Relaxed structures from a DFT study of S on N's site in Si2ON2 (Cmc21)

They can include metastable forms and reference structures, such as a clean host or a free molecule. Learned potentials proposed many of the starting structures, and made any amorphous part.

A periodic cell (N31O16SSi32, charge -2, net moment 1 μB), relaxed in HSE06:
80
Lattice="8.8846 -5.5009 0 -8.8846 -5.5009 0 0 -5.5009 -9.712" pbc="T T T"
Si -2.852 -12.989 -9.685
Si -7.241 -10.171 -9.704
Si -1.555 -10.225 -9.692
Si -2.802 -7.45 -9.702
Si 2.847 -7.402 -9.68
O -4.427 -12.662 -9.481
O 4.524 -12.546 -9.526
O 0.015 -9.896 -9.463
N 2.645 -14.431 -9.055
N 2.01 -11.674 -8.975
N -2.435 -14.49 -8.931
N -1.926 -11.737 -8.936
N -6.898 -11.638 -8.865
N -2.472 -8.971 -8.945
N 2.493 -8.922 -8.949
N -1.868 -6.219 -8.937
Si -1.518 -11.861 -7.266
Si 1.667 -11.79 -7.293
Si -6.091 -9.092 -7.306
Si -2.896 -9.129 -7.274
Si 6.079 -9.15 -7.257
Si 2.904 -9.024 -7.276
Si -1.515 -6.417 -7.251
O -4.456 -9.409 -7.065
O 4.487 -9.379 -7.082
Si 1.573 -6.142 -7.065
O 0.07 -11.97 -7.021
S -8.279 -9.345 -7.049
O 0.021 -6.835 -7.04
N 2.687 -12.955 -6.589
N -2.385 -13.145 -6.508
N -1.979 -10.377 -6.51
N 2.013 -10.283 -6.528
N -2.492 -7.636 -6.507
N 2.568 -7.545 -6.509
N -2.003 -4.947 -6.457
Si 1.511 -4.834 -5.1
Si -1.54 -10.221 -4.858
Si 1.622 -10.182 -4.865
Si -6.018 -7.479 -4.897
Si -2.889 -7.506 -4.841
Si 6.088 -7.494 -4.847
Si 2.929 -7.434 -4.846
Si -1.557 -4.793 -4.8
O 0.032 -9.878 -4.638
O 4.526 -7.18 -4.601
O -4.448 -7.221 -4.535
O -0.011 -4.647 -4.394
N -6.483 -8.988 -4.201
N -1.888 -11.738 -4.099
N 1.979 -11.703 -4.12
N -2.47 -9.004 -4.084
N 2.542 -8.958 -4.088
N 6.455 -8.993 -4.076
N 2.067 -6.204 -4.055
N -2.012 -6.273 -4.046
Si 2.804 -3.603 -2.517
Si -2.904 -9.14 -2.428
Si 2.92 -9.083 -2.419
Si -1.55 -6.412 -2.406
Si 7.344 -6.363 -2.425
Si -7.26 -6.327 -2.442
Si 1.603 -6.34 -2.446
Si -2.808 -3.63 -2.411
O -4.491 -9.408 -2.268
O 0.039 -12.093 -2.19
O 4.5 -9.388 -2.184
O 0.028 -6.719 -2.193
N -2.035 -10.404 -1.658
N 2.058 -10.359 -1.671
N -6.404 -7.6 -1.671
N 2.543 -7.567 -1.682
N 6.496 -7.642 -1.652
N 1.931 -4.825 -1.677
N -2.47 -7.656 -1.641
N -1.936 -4.901 -1.645
O 0.041 -9.857 -0.047
Si 2.948 -7.413 -0.025
Si 1.6 -4.672 -0.004
Si 7.357 -4.717 -0.018

A periodic cell (N31O16SSi32, charge -3), relaxed in HSE06:
80
Lattice="8.8846 -5.5009 0 -8.8846 -5.5009 0 0 -5.5009 -9.712" pbc="T T T"
Si -2.88 -12.965 -9.708
Si 2.948 -12.906 -9.664
Si -1.576 -10.204 -9.691
Si 1.59 -10.159 -9.678
Si 2.807 -7.354 -9.617
O -4.45 -12.623 -9.485
O 4.524 -12.48 -9.514
Si -7.398 -10.067 -9.48
O -0.006 -9.886 -9.442
N -2.49 -14.477 -8.969
N 7.011 -11.697 -8.979
N -2.519 -8.956 -8.956
N -1.95 -11.72 -8.943
N 2 -11.65 -8.915
N -6.19 -8.897 -8.937
N 2.469 -8.904 -8.907
N -6.958 -11.639 -8.776
S 0.38 -14.999 -7.599
Si -1.553 -11.843 -7.274
Si 6.057 -9.152 -7.289
Si -2.966 -9.114 -7.279
Si -1.58 -6.412 -7.291
Si 1.622 -11.771 -7.24
Si 2.88 -9.043 -7.244
O 4.465 -9.382 -7.082
Si -6.162 -9.061 -7.118
O -0.113 -7.04 -7.057
O 0.026 -11.974 -6.996
O -4.504 -9.439 -7.009
Si 1.39 -6.301 -7.047
N -2.399 -13.148 -6.531
N 2.58 -12.925 -6.475
N -2.014 -10.353 -6.527
N 1.974 -10.271 -6.468
N -2.601 -7.602 -6.538
N 2.519 -7.588 -6.463
N -2.077 -4.963 -6.47
Si 1.727 -4.791 -5.27
Si -1.597 -10.189 -4.868
Si 6.109 -7.514 -4.862
Si -2.909 -7.434 -4.856
Si -1.459 -4.765 -4.88
Si 1.574 -10.138 -4.802
Si -6.038 -7.397 -4.783
Si 2.922 -7.447 -4.814
O 0.118 -4.502 -4.743
O -0.028 -9.842 -4.63
O 4.537 -7.287 -4.618
O -4.444 -7.065 -4.513
N -1.929 -11.715 -4.122
N -2.541 -8.963 -4.106
N 6.558 -8.988 -4.087
N -6.471 -8.881 -4.082
N -1.905 -6.249 -4.091
N 2.179 -6.116 -4.068
N 1.963 -11.618 -4.018
N 2.462 -8.911 -4.004
Si 1.675 -6.288 -2.454
Si -2.948 -9.096 -2.437
Si -1.505 -6.39 -2.43
Si 7.3 -6.329 -2.44
Si -2.788 -3.626 -2.441
Si 2.764 -3.512 -2.438
O 4.515 -9.367 -2.256
Si 2.904 -9.079 -2.335
O 0.082 -6.657 -2.256
Si -7.287 -6.231 -2.329
O -0.005 -12.017 -2.202
O -4.525 -9.269 -2.18
N -2.175 -10.413 -1.684
N -2.443 -7.619 -1.66
N 6.488 -7.638 -1.67
N -1.917 -4.888 -1.655
N -6.492 -7.55 -1.575
N 2.558 -7.532 -1.629
N 1.94 -4.794 -1.632
N 2.114 -10.33 -1.512
O -0.031 -9.835 -0.473
Si 7.336 -4.684 -0.071
Si -2.822 -1.926 -0.013

A periodic cell (N31O16SSi32, charge -5), relaxed in HSE06:
80
Lattice="8.8846 -5.5009 0 -8.8846 -5.5009 0 0 -5.5009 -9.712" pbc="T T T"
Si -2.917 -12.961 -9.67
Si 2.934 -12.954 -9.672
Si -1.581 -10.199 -9.662
Si 1.602 -10.18 -9.675
Si 7.466 -10.134 -9.659
Si -2.807 -7.401 -9.687
Si 2.765 -7.367 -9.681
Si -7.399 -10.091 -9.626
O -4.484 -12.603 -9.462
O 4.517 -12.512 -9.524
O -0.002 -9.913 -9.443
N 1.73 -6.227 -9.055
N -6.202 -8.958 -9.013
N -2.518 -14.462 -8.94
N -1.97 -11.711 -8.913
N 2 -11.676 -8.934
N 7.021 -11.682 -8.941
N -2.493 -8.94 -8.922
N 2.489 -8.919 -8.935
S 0.21 -15.089 -7.776
Si 6.058 -9.152 -7.252
Si 2.877 -8.997 -7.255
Si -1.469 -6.388 -7.26
Si -1.533 -11.853 -7.248
Si 1.667 -11.816 -7.245
Si -6.174 -9.403 -7.164
Si -2.923 -9.104 -7.239
Si 1.529 -6.047 -7.152
O 4.464 -9.383 -7.067
O -0.004 -6.985 -7.073
O 0.048 -12.008 -7.013
O -4.442 -9.443 -6.959
N -2.41 -13.134 -6.491
N 2.61 -12.987 -6.541
N -1.959 -10.355 -6.495
N 1.972 -10.262 -6.511
N -2.505 -7.604 -6.502
N 2.573 -7.52 -6.515
N -2.085 -4.961 -6.41
Si 1.529 -4.7 -5.191
Si -6.038 -7.461 -4.867
Si 2.887 -7.377 -4.859
Si -1.555 -10.193 -4.834
Si 1.62 -10.148 -4.838
Si -2.893 -7.459 -4.84
Si 6.059 -7.468 -4.828
Si -1.551 -4.743 -4.799
O 0.017 -9.854 -4.608
O 4.503 -7.141 -4.598
O -4.442 -7.136 -4.544
O -0.031 -4.411 -4.445
N -1.913 -11.711 -4.08
N 1.988 -11.648 -4.089
N -2.489 -8.969 -4.061
N 6.411 -8.97 -4.063
N -6.474 -8.885 -4.058
N 2.519 -8.9 -4.071
N -1.967 -6.245 -4.036
N 2.087 -6.124 -4.048
Si 2.805 -3.542 -2.452
Si -2.909 -9.131 -2.386
Si 2.895 -9.051 -2.387
Si -1.543 -6.383 -2.387
Si -7.244 -6.269 -2.4
Si 1.639 -6.287 -2.442
Si 7.334 -6.313 -2.39
Si -2.815 -3.595 -2.395
O 0.035 -12.057 -2.226
O -4.491 -9.358 -2.191
O 4.497 -9.313 -2.183
O 0.041 -6.643 -2.19
N -6.403 -7.565 -1.651
N -2.133 -10.419 -1.607
N 2.119 -10.338 -1.641
N -2.477 -7.618 -1.624
N 6.52 -7.63 -1.63
N 2.534 -7.532 -1.647
N -1.957 -4.877 -1.621
N 1.939 -4.794 -1.63
O -0.003 -9.706 -0.65

A periodic cell (N31O16SSi32, charge -4, net moment 1 μB), relaxed in HSE06:
80
Lattice="8.8846 -5.5009 0 -8.8846 -5.5009 0 0 -5.5009 -9.712" pbc="T T T"
Si -2.901 -12.958 -9.687
Si 2.946 -12.933 -9.673
Si -1.574 -10.197 -9.676
Si 1.6 -10.176 -9.675
Si -2.807 -7.405 -9.704
Si 2.784 -7.367 -9.652
Si -7.397 -10.081 -9.554
O -4.47 -12.615 -9.474
O 4.524 -12.498 -9.52
O 0.001 -9.908 -9.439
N 7.024 -11.679 -8.962
N -6.197 -8.926 -8.977
N -2.502 -14.462 -8.949
N -1.964 -11.709 -8.928
N 2.006 -11.669 -8.926
N -2.49 -8.937 -8.939
N 2.481 -8.917 -8.922
N 1.826 -6.189 -8.92
S 0.283 -15.107 -7.684
Si -1.539 -11.845 -7.262
Si -2.917 -9.094 -7.259
Si 6.054 -9.143 -7.266
Si -1.51 -6.381 -7.274
Si 1.65 -11.809 -7.247
Si 2.873 -9.016 -7.249
O 4.461 -9.368 -7.073
Si -6.143 -9.236 -7.147
O -0.054 -7.015 -7.059
Si 1.442 -6.155 -7.094
O 0.042 -12.011 -7.019
O -4.445 -9.42 -6.984
N -2.406 -13.132 -6.508
N 2.582 -12.996 -6.517
N -1.965 -10.345 -6.512
N 1.982 -10.282 -6.493
N -2.537 -7.59 -6.52
N 2.539 -7.546 -6.493
N -2.097 -4.956 -6.431
Si 1.605 -4.763 -5.22
Si -2.902 -7.444 -4.852
Si -1.567 -10.185 -4.85
Si 1.605 -10.151 -4.823
Si 6.079 -7.479 -4.843
Si -6.045 -7.447 -4.831
Si 2.901 -7.411 -4.84
Si -1.527 -4.748 -4.83
O 0.005 -9.848 -4.615
O 4.515 -7.192 -4.611
O 0.022 -4.459 -4.572
O -4.451 -7.115 -4.544
N -1.918 -11.706 -4.1
N 1.973 -11.646 -4.061
N -2.508 -8.961 -4.084
N 6.468 -8.969 -4.071
N -6.478 -8.897 -4.071
N -1.956 -6.24 -4.055
N 2.12 -6.128 -4.054
N 2.505 -8.915 -4.044
Si -2.928 -9.11 -2.413
Si 2.899 -9.07 -2.363
Si -1.532 -6.382 -2.406
Si -7.264 -6.256 -2.37
Si 1.649 -6.294 -2.445
Si 7.317 -6.314 -2.414
Si -2.804 -3.603 -2.412
Si 2.784 -3.535 -2.447
O 0.016 -12.034 -2.209
O -4.508 -9.32 -2.195
O 4.506 -9.338 -2.205
O 0.053 -6.654 -2.22
N -2.151 -10.409 -1.644
N 2.117 -10.341 -1.581
N -6.45 -7.566 -1.617
N -2.468 -7.614 -1.64
N 6.504 -7.626 -1.649
N 2.543 -7.537 -1.641
N -1.934 -4.875 -1.637
N 1.939 -4.801 -1.63
O -0.013 -9.745 -0.567
Si 7.4 -4.648 -0.012

A periodic cell (N31O16SSi32, charge +1), relaxed in DD-RSH-CAM:
80
Lattice="8.8846 -5.5009 0 -8.8846 -5.5009 0 0 -5.5009 -9.712" pbc="T T T"
Si -2.813 -12.951 -9.684
Si -1.562 -10.19 -9.702
Si 7.337 -10.201 -9.694
Si -2.845 -7.442 -9.703
O 0.035 -15.445 -9.495
O -4.39 -12.676 -9.487
O 4.466 -12.65 -9.505
O 0.013 -9.892 -9.513
N 2.532 -14.389 -9.03
N -6.893 -11.702 -9
N 2.007 -11.647 -8.971
N -2.405 -14.439 -8.915
N -1.932 -11.687 -8.924
N 6.891 -11.677 -8.924
N -2.451 -8.936 -8.923
N 2.49 -8.905 -8.947
Si -5.869 -8.884 -7.414
Si 1.454 -6.581 -7.437
Si -1.527 -11.845 -7.264
Si 1.614 -11.771 -7.306
Si -2.829 -9.111 -7.265
Si 2.934 -9.078 -7.292
Si 6.086 -9.092 -7.257
Si -1.623 -6.383 -7.271
O -0.082 -6.893 -7.18
O 0.058 -12.097 -7.066
O -4.422 -9.424 -7.073
O 4.5 -9.345 -7.065
S -7.478 -10.072 -6.687
N 2.596 -12.98 -6.556
N -2.404 -13.105 -6.491
N -1.95 -10.357 -6.498
N 1.998 -10.29 -6.532
N -2.526 -7.606 -6.491
N 2.487 -7.572 -6.54
N -1.907 -4.867 -6.479
Si 1.593 -10.163 -4.867
Si -5.993 -7.408 -4.853
Si 2.865 -7.404 -4.864
Si -1.553 -10.211 -4.833
Si -2.868 -7.479 -4.816
Si 6.012 -7.436 -4.845
Si -1.64 -4.709 -4.781
O 4.435 -7.111 -4.693
O 0.02 -9.924 -4.648
O -4.433 -7.21 -4.576
Si 1.444 -4.63 -4.586
O -0.108 -4.397 -4.33
N -1.96 -11.704 -4.071
N 1.998 -11.66 -4.109
N -2.44 -8.962 -4.065
N -6.43 -8.893 -4.065
N 2.476 -8.9 -4.105
N 6.334 -8.947 -4.08
N -1.998 -6.216 -4.057
N 1.955 -6.163 -4.077
Si -2.83 -9.1 -2.402
Si 2.875 -9.059 -2.442
Si -7.286 -6.316 -2.442
Si -1.577 -6.34 -2.398
Si 1.57 -6.318 -2.405
Si 7.337 -6.348 -2.413
Si -2.878 -3.582 -2.401
Si 2.916 -3.553 -2.411
O 0.032 -12.111 -2.224
O -4.412 -9.36 -2.21
O 4.434 -9.327 -2.181
O 0.004 -6.583 -2.191
N 1.984 -10.316 -1.686
N -6.363 -7.558 -1.677
N 2.488 -7.553 -1.695
N 1.985 -4.804 -1.678
N -1.95 -10.358 -1.64
N -2.426 -7.613 -1.632
N 6.452 -7.601 -1.643
N -1.996 -4.848 -1.642
Si 2.9 -7.379 -0.06
Si -7.28 -4.675 -0.03
Si 1.584 -4.651 -0.012
Si 2.934 -1.933 -0.028

A periodic cell (N31O16SSi32, net moment 1 μB), relaxed in DD-RSH-CAM:
80
Lattice="8.8846 -5.5009 0 -8.8846 -5.5009 0 0 -5.5009 -9.712" pbc="T T T"
Si -2.826 -12.928 -9.682
Si 7.327 -10.175 -9.7
O 0.026 -15.432 -9.535
O -4.407 -12.665 -9.498
O 4.486 -12.688 -9.541
O 0.056 -9.948 -9.53
N 2.535 -14.429 -8.99
N -6.911 -11.705 -8.987
N 2.053 -11.67 -8.956
N -2.414 -14.415 -8.908
N -1.936 -11.666 -8.928
N 6.86 -11.632 -8.924
N -2.322 -8.882 -8.944
N 2.498 -8.916 -8.945
Si 1.393 -6.51 -7.414
Si -1.496 -11.833 -7.271
Si 1.658 -11.825 -7.295
Si -5.851 -9.092 -7.316
Si -2.717 -9.067 -7.292
Si 2.897 -9.051 -7.28
Si 6.063 -9.067 -7.25
O -0.127 -6.987 -7.278
Si -1.625 -6.359 -7.275
O -4.27 -9.331 -7.199
O 0.081 -12.128 -7.093
O 4.473 -9.272 -7.054
S 0.972 -4.54 -6.696
N 2.603 -13.045 -6.557
N -2.403 -13.077 -6.493
N 6.904 -10.363 -6.459
N -1.859 -10.327 -6.51
N 2.008 -10.31 -6.528
N -2.483 -7.58 -6.473
N 2.428 -7.545 -6.532
Si 1.62 -10.18 -4.86
Si -6.005 -7.455 -4.875
Si 2.842 -7.388 -4.869
Si 5.995 -7.411 -4.852
Si -1.522 -10.197 -4.836
Si -2.874 -7.476 -4.821
Si -1.671 -4.696 -4.765
O 4.418 -7.082 -4.709
O 0.049 -9.933 -4.606
O -4.442 -7.263 -4.566
Si 1.365 -4.635 -4.639
O -0.166 -4.388 -4.212
N -1.966 -11.685 -4.08
N 2.021 -11.677 -4.108
N -6.48 -8.919 -4.072
N -2.413 -8.949 -4.069
N 2.494 -8.901 -4.104
N 6.299 -8.924 -4.083
N 1.919 -6.161 -4.087
N -2.034 -6.203 -4.045
Si -2.837 -9.084 -2.414
Si 2.874 -9.06 -2.433
Si -7.278 -6.319 -2.445
Si -1.581 -6.328 -2.399
Si 1.571 -6.325 -2.405
Si 7.336 -6.325 -2.424
Si -2.878 -3.562 -2.4
Si 2.893 -3.566 -2.43
O -4.42 -9.343 -2.251
O 0.03 -12.086 -2.241
O 4.438 -9.315 -2.166
O -0.002 -6.584 -2.187
N 1.997 -10.328 -1.681
N -6.384 -7.575 -1.673
N 2.475 -7.568 -1.676
N 6.462 -7.581 -1.657
N 2.013 -4.828 -1.667
N -1.966 -10.341 -1.646
N -2.436 -7.599 -1.63
N -1.989 -4.831 -1.646
Si 2.912 -7.439 -0.021
Si -7.272 -4.673 -0.012
Si -1.523 -4.679 -0.003
Si 1.63 -4.686 -0.002
Si -2.821 -1.924 0
Si 2.91 -1.933 -0.019

A periodic cell (N31O16SSi32, charge -1), relaxed in DD-RSH-CAM:
80
Lattice="8.8846 -5.5009 0 -8.8846 -5.5009 0 0 -5.5009 -9.712" pbc="T T T"
Si -2.926 -12.919 -9.689
O 4.438 -12.614 -9.683
Si -7.289 -10.226 -9.675
Si -1.575 -10.172 -9.711
Si 1.58 -10.241 -9.686
Si 7.316 -10.14 -9.691
Si 2.786 -7.461 -9.666
O 0.015 -15.375 -9.523
O -4.507 -12.733 -9.509
O 0.005 -10.009 -9.502
N 2.531 -14.442 -8.981
N -2.325 -8.837 -8.969
N -2.461 -14.39 -8.912
N -6.946 -11.695 -8.888
N 1.977 -11.737 -8.926
N -2.064 -11.636 -8.937
N 6.876 -11.614 -8.906
N 2.414 -8.97 -8.907
Si -5.677 -8.934 -7.406
O -4.195 -8.353 -7.36
Si 1.518 -11.91 -7.279
Si -1.658 -11.779 -7.277
Si 5.972 -9.038 -7.259
Si -2.673 -8.871 -7.303
Si -1.483 -6.217 -7.255
Si 2.796 -9.116 -7.243
O 0.083 -6.369 -7.176
O -0.078 -12.072 -7.103
O 4.396 -9.318 -7.077
Si 1.712 -6.187 -7.082
S -5.107 -10.799 -6.76
N 2.322 -13.231 -6.516
N -2.53 -13.035 -6.492
N 1.978 -10.44 -6.498
N -2.015 -10.258 -6.52
N 6.867 -10.272 -6.476
N 2.307 -7.705 -6.419
N -2.127 -7.531 -6.389
Si 1.476 -4.859 -4.958
Si -6.069 -7.576 -4.871
Si 1.567 -10.288 -4.841
Si -1.601 -10.161 -4.85
Si 2.797 -7.536 -4.796
Si -2.853 -7.422 -4.847
Si 5.954 -7.419 -4.826
O -4.468 -7.284 -4.77
Si -1.629 -4.665 -4.809
O -0.011 -10.002 -4.652
O 4.377 -7.28 -4.57
O -0.064 -4.479 -4.55
N 1.977 -11.784 -4.08
N -2.06 -11.638 -4.084
N -6.495 -9.055 -4.107
N -2.442 -8.898 -4.053
N 6.406 -8.891 -4.059
N 2.438 -9.046 -4.05
N 1.927 -6.28 -4.038
N -2.105 -6.127 -4.027
Si -2.903 -9.056 -2.41
Si 2.841 -9.135 -2.396
Si -7.323 -6.383 -2.415
Si 1.513 -6.373 -2.408
Si -1.642 -6.3 -2.397
Si 7.282 -6.283 -2.433
Si 2.811 -3.643 -2.443
Si -2.883 -3.534 -2.404
O -0.031 -12.057 -2.257
O -4.478 -9.342 -2.247
O 4.43 -9.312 -2.184
O -0.072 -6.589 -2.198
N 2.37 -7.649 -1.663
N 6.436 -7.547 -1.663
N 1.999 -10.411 -1.631
N -2.002 -10.301 -1.637
N -6.499 -7.662 -1.632
N -2.521 -7.562 -1.635
N 1.98 -4.905 -1.629
N -2.01 -4.8 -1.641
Si 2.864 -7.447 -0.049
Si -2.856 -1.87 -0.007

A periodic cell (N31O16SSi32, charge -2, net moment 1 μB), relaxed in DD-RSH-CAM:
80
Lattice="8.8846 -5.5009 0 -8.8846 -5.5009 0 0 -5.5009 -9.712" pbc="T T T"
Si -2.85 -12.993 -9.684
Si -7.24 -10.181 -9.688
Si -1.553 -10.232 -9.693
Si -2.796 -7.456 -9.701
Si 2.847 -7.413 -9.672
O 4.525 -12.609 -9.564
O -4.427 -12.72 -9.512
O 0.02 -9.961 -9.506
N 2.622 -14.422 -9.05
N 2.044 -11.669 -8.966
N -2.408 -14.48 -8.922
N -1.957 -11.727 -8.925
N 6.977 -11.709 -8.924
N -2.426 -8.961 -8.935
N 2.465 -8.921 -8.935
N -6.869 -11.639 -8.848
Si -1.521 -11.853 -7.265
Si 1.664 -11.783 -7.294
Si -6.07 -9.058 -7.311
Si -2.875 -9.113 -7.274
Si 6.081 -9.134 -7.256
Si 2.902 -9.03 -7.271
Si -1.529 -6.404 -7.248
O 0.067 -11.933 -7.071
O -4.435 -9.328 -7.116
O 4.49 -9.322 -7.115
O 0.003 -6.803 -7.069
Si 1.556 -6.172 -7.061
S -8.259 -9.343 -7.042
N 2.663 -12.946 -6.575
N -2.366 -13.142 -6.498
N -1.998 -10.38 -6.5
N 2.036 -10.294 -6.513
N -2.46 -7.639 -6.488
N 2.53 -7.571 -6.49
N -2.023 -4.94 -6.454
Si 1.509 -4.847 -5.089
Si -1.544 -10.23 -4.854
Si 1.625 -10.197 -4.86
Si -6.019 -7.49 -4.891
Si -2.883 -7.511 -4.833
Si 2.918 -7.451 -4.839
Si 6.084 -7.5 -4.845
Si -1.564 -4.796 -4.801
O 0.032 -9.948 -4.67
O -4.445 -7.285 -4.57
O 4.517 -7.249 -4.638
O -0.018 -4.705 -4.429
N -6.505 -8.988 -4.185
N -1.93 -11.73 -4.084
N 2.013 -11.701 -4.101
N -2.433 -8.994 -4.068
N 2.503 -8.958 -4.068
N 6.483 -8.986 -4.066
N -2.046 -6.259 -4.034
N 2.087 -6.205 -4.046
Si 2.81 -3.595 -2.51
Si -2.894 -9.128 -2.422
Si 2.913 -9.078 -2.409
Si -1.557 -6.396 -2.405
Si 7.341 -6.351 -2.421
Si -7.258 -6.32 -2.432
Si 1.604 -6.332 -2.445
Si -2.807 -3.615 -2.41
O -4.481 -9.343 -2.293
O 0.037 -12.031 -2.229
O 4.499 -9.319 -2.216
O 0.023 -6.653 -2.221
N -6.435 -7.606 -1.655
N 2.508 -7.573 -1.673
N 1.97 -4.833 -1.666
N -2.05 -10.401 -1.644
N 2.082 -10.366 -1.65
N -2.441 -7.655 -1.63
N 6.525 -7.641 -1.641
N -1.968 -4.899 -1.636
O 0.043 -9.931 -0.038
Si 2.946 -7.421 -0.031
Si 1.608 -4.683 -0.003
Si 7.356 -4.721 -0.009

A periodic cell (N31O16SSi32, charge -3), relaxed in DD-RSH-CAM:
80
Lattice="8.8846 -5.5009 0 -8.8846 -5.5009 0 0 -5.5009 -9.712" pbc="T T T"
Si -2.881 -12.964 -9.704
Si 2.944 -12.919 -9.669
Si -1.575 -10.208 -9.69
Si 1.599 -10.175 -9.68
Si 2.808 -7.373 -9.617
O -4.454 -12.674 -9.512
O 4.522 -12.546 -9.547
Si -7.398 -10.085 -9.471
O 0.002 -9.95 -9.486
N -2.467 -14.465 -8.959
N 6.968 -11.684 -8.961
N 2.672 -14.399 -8.934
N -1.982 -11.706 -8.931
N 2.03 -11.65 -8.906
N -2.474 -8.944 -8.94
N 2.447 -8.909 -8.896
N -6.937 -11.65 -8.771
S 0.39 -14.999 -7.581
Si -1.554 -11.832 -7.271
Si -2.943 -9.094 -7.272
Si 6.058 -9.135 -7.283
Si -1.584 -6.391 -7.282
Si 1.622 -11.771 -7.241
Si 2.881 -9.046 -7.24
O 4.468 -9.328 -7.11
Si -6.142 -9.056 -7.119
O -0.114 -6.99 -7.084
O 0.025 -11.933 -7.049
O -4.484 -9.358 -7.04
Si 1.394 -6.309 -7.05
N -2.379 -13.141 -6.52
N 2.546 -12.938 -6.467
N 6.791 -10.45 -6.458
N -2.027 -10.352 -6.513
N 2.004 -10.286 -6.46
N -2.563 -7.599 -6.519
N 2.489 -7.607 -6.452
Si 1.716 -4.809 -5.267
Si -1.592 -10.195 -4.863
Si 6.098 -7.512 -4.859
Si -2.901 -7.439 -4.85
Si -1.468 -4.76 -4.871
Si 1.584 -10.157 -4.801
Si 2.914 -7.461 -4.813
Si -6.04 -7.413 -4.785
O -0.017 -9.912 -4.661
O 4.525 -7.329 -4.654
O 0.106 -4.549 -4.747
O -4.445 -7.132 -4.55
N -1.968 -11.705 -4.108
N -2.497 -8.951 -4.092
N 6.563 -8.976 -4.075
N -6.491 -8.883 -4.072
N -1.941 -6.231 -4.075
N 2.184 -6.129 -4.063
N 1.998 -11.622 -4.009
N 2.444 -8.917 -3.998
Si 1.67 -6.282 -2.453
Si -2.934 -9.081 -2.434
Si -1.514 -6.368 -2.425
Si 7.301 -6.317 -2.437
Si -2.796 -3.607 -2.434
Si 2.774 -3.508 -2.436
O 4.507 -9.305 -2.265
Si 2.894 -9.075 -2.333
O 0.072 -6.587 -2.273
Si -7.288 -6.229 -2.332
O -0.004 -11.979 -2.248
O -4.511 -9.216 -2.218
N -2.175 -10.402 -1.677
N 6.511 -7.63 -1.659
N -6.511 -7.553 -1.569
N -2.421 -7.614 -1.648
N 2.519 -7.541 -1.623
N -1.953 -4.881 -1.644
N 1.984 -4.803 -1.624
N 2.114 -10.331 -1.511
O -0.032 -9.92 -0.43
Si 7.326 -4.689 -0.063
Si -2.817 -1.931 -0.008

A periodic cell (N31O16SSi32, charge -4, net moment 1 μB), relaxed in DD-RSH-CAM:
80
Lattice="8.8846 -5.5009 0 -8.8846 -5.5009 0 0 -5.5009 -9.712" pbc="T T T"
Si -2.9 -12.961 -9.688
Si 2.942 -12.945 -9.674
Si -1.571 -10.203 -9.679
Si 1.609 -10.189 -9.673
Si -2.803 -7.413 -9.702
O 4.525 -12.563 -9.552
Si 2.783 -7.379 -9.645
O -4.472 -12.669 -9.504
Si -7.399 -10.097 -9.539
O 0.008 -9.97 -9.482
N 2.661 -14.424 -8.97
N -2.476 -14.454 -8.945
N -1.994 -11.699 -8.919
N 2.038 -11.667 -8.914
N 6.985 -11.667 -8.948
N -2.442 -8.926 -8.929
N 2.457 -8.919 -8.908
N 1.856 -6.19 -8.9
S 0.314 -15.091 -7.655
Si -1.54 -11.832 -7.263
Si -2.895 -9.073 -7.258
Si 6.057 -9.128 -7.266
Si -1.512 -6.358 -7.269
Si 1.649 -11.809 -7.246
Si 2.874 -9.021 -7.243
O 0.04 -11.959 -7.067
O 4.466 -9.317 -7.104
Si -6.121 -9.228 -7.142
O -0.055 -6.966 -7.084
Si 1.448 -6.164 -7.086
O -4.426 -9.33 -7.029
N -2.383 -13.127 -6.503
N 2.543 -13.006 -6.501
N -1.987 -10.345 -6.503
N 2.016 -10.298 -6.479
N -2.498 -7.585 -6.505
N 2.505 -7.571 -6.475
N 6.769 -10.446 -6.424
Si 1.608 -4.781 -5.211
Si -2.898 -7.448 -4.85
Si -1.567 -10.193 -4.849
Si 1.611 -10.167 -4.819
Si -6.051 -7.463 -4.825
Si 6.072 -7.485 -4.846
Si 2.894 -7.427 -4.835
Si -1.532 -4.75 -4.827
O 0.009 -9.917 -4.649
O 4.507 -7.253 -4.646
O -4.452 -7.18 -4.582
O 0.018 -4.522 -4.591
N -1.96 -11.698 -4.092
N -2.472 -8.951 -4.076
N 6.49 -8.959 -4.062
N 2.008 -11.645 -4.045
N -6.506 -8.892 -4.047
N 2.473 -8.916 -4.03
N -1.993 -6.226 -4.043
N 2.14 -6.136 -4.042
Si -2.921 -9.091 -2.416
Si 2.888 -9.065 -2.356
Si -1.537 -6.362 -2.405
Si -7.269 -6.252 -2.366
Si 1.65 -6.286 -2.44
Si 7.315 -6.306 -2.418
Si -2.811 -3.587 -2.411
Si 2.787 -3.525 -2.436
O 0.011 -11.993 -2.256
O -4.499 -9.253 -2.223
O 4.498 -9.279 -2.23
O 0.048 -6.585 -2.243
N -2.162 -10.401 -1.648
N 2.119 -10.341 -1.573
N -6.481 -7.568 -1.599
N -2.439 -7.611 -1.631
N 6.523 -7.62 -1.642
N 2.508 -7.544 -1.63
N -1.968 -4.87 -1.629
N 1.984 -4.81 -1.616
O -0.019 -9.84 -0.528
Si 7.378 -4.66 -0.022
